Au3Sn3BiSb2 (P1)

This crystal was built from AuSnSb (R3) by replacing 33.3% of the Sb by Bi in an ordered pattern.

The geometry is from r2SCAN (VASP, 450 eV cutoff). Single-point runs followed with the hybrid HSE06 (VASP). Values from PBEsol (VASP) and the machine-learned potential MACE-MPA-0 follow a separate relaxation.

Computing times, on virtual CPUs of a shared AMD EPYC server
Method | k-points | One run
r2SCAN (VASP) | 6×6×6 | 3.8 min on 12 CPUs
PBEsol (VASP) | 6×6×6 | 3 min on 6 CPUs
SCAN (VASP) | 6×6×6 | 5.6 min on 6 CPUs
HSE06 (VASP) | 6×6×6 | 2.7 h on 16 CPUs
MACE-MPA-0 | n/a | under 1 s on 1 CPU
One run is the wall time to compute the 9-atom cell from scratch, at fixed geometry with those k-points, plus any analysis of its bands, orbitals and charges, which differs between methods. HSE06 (VASP) takes its exact exchange from every second k-point along each axis.

HSE06 tends to make a metal's bands too wide and its moments too large, so a GGA is often nearer to measurement. The density of states is a broadened average over interpolated bands, and can be 20% or more from the value at the Fermi level itself.

The crystal is triclinic (P1). Its primitive cell in extended XYZ format, in Å:
9
Lattice="3.5208 1.8789 5.6856 -3.5829 1.9425 5.7022 0.0236 -3.8855 5.7154" pbc="T T T"
Sn -2.249 0.36 10.019
Sn 1.358 1.779 9.954
Sn 0.822 -2.374 9.885
Bi -1.001 1.995 6.686
Sb 2.251 -0.272 6.844
Sb -1.346 -1.716 6.678
Au 3.391 -2.02 11.296
Au 0.151 0.071 14.203
Au 0.003 -0.1 8.449

Method | Formation energy (eV/atom) | Volume per atom (Å³) | Bulk modulus (GPa) | Density of states within 0.4 eV of E_F (states/eV per atom)
r2SCAN | 0.011 | 26.08 | n/a | 0.41
HSE06 | n/a | n/a | n/a | 0.35
PBEsol | −0.058 | 25.30 | n/a | 0.45
MACE-MPA-0 | −0.056 | 26.70 | 52 | n/a

It has no band gap in r2SCAN. It has none in HSE06 either.

At 0 K, MACE-MPA-0 finds no imaginary vibration in a supercell of 72 atoms.